Relaxed structures: BaZrO2

Films of BaZrO2 with (11-20) faces were cut to different thicknesses. Each has the bulk's composition, and bare surfaces. Indices refer to the conventional cell of the ordered crystal (R3m). The in-plane lattice was held at the bulk's, and all atoms relaxed.

BaZrO2 (R3m), relaxed in PBE (Quantum ESPRESSO):
{"group": "R3m", "cell": {"a": 3.738, "c": 20.719}, "sites": [["Ba", "3a", 0, 0, 0.4962], ["O", "3a", 0, 0, 0.0922], ["O", "3a", 0, 0, 0.6649], ["Zr", "3a", 0, 0, 0.9967]]}

The (11-20) surface of BaZrO2 (R3m), 3.7 Å film, relaxed in PBE (Quantum ESPRESSO):
8
Lattice="7.2358 0.001 0 -1.9316 6.179 0 0 0 14.8724" pbc="T T F"
Ba 1.489 5.968 6.192
O -0.877 5.633 7.13
Zr 5.624 3.658 7.332
O 4.733 1.735 7.436
O 3.767 4.825 7.437
Zr 6.59 0.568 7.54
O 0.089 2.543 7.743
Ba 2.455 2.879 8.681

The (11-20) surface of BaZrO2 (R3m), 5.6 Å film, relaxed in PBE (Quantum ESPRESSO):
12
Lattice="7.2358 0.001 0 -1.9316 6.179 0 0 0 16.7447" pbc="T T F"
Ba 2.9 0.435 5.637
O 4.37 2.369 6.363
O -0.832 5.044 6.701
Zr 6.112 3.031 6.808
O -0.306 1.971 8.372
Ba 2.789 3.332 8.372
O 3.664 5.616 8.372
Zr -1.714 5.949 8.372
Zr 6.112 3.031 9.937
O -0.832 5.044 10.044
O 4.37 2.369 10.382
Ba 2.9 0.435 11.107

The (11-20) surface of BaZrO2 (R3m), 7.5 Å film, relaxed in PBE (Quantum ESPRESSO):
16
Lattice="7.2358 0.001 0 -1.9316 6.179 0 0 0 18.6171" pbc="T T F"
Ba 3.365 0.117 6.041
O 4.486 2.417 6.39
Zr 6.129 3.267 6.945
O -0.849 5.299 6.955
Ba 2.675 3.121 8.168
O 3.204 5.639 8.159
O -0.249 1.981 8.32
Zr 5.109 5.971 8.513
Zr 6.075 2.881 10.105
O -1.215 5.071 10.297
Ba 3.641 0.031 10.45
O 4.169 2.549 10.458
Zr 7.095 0.177 11.672
O 0.117 2.209 11.662
O 3.52 5.506 12.227
Ba 2.399 3.207 12.576
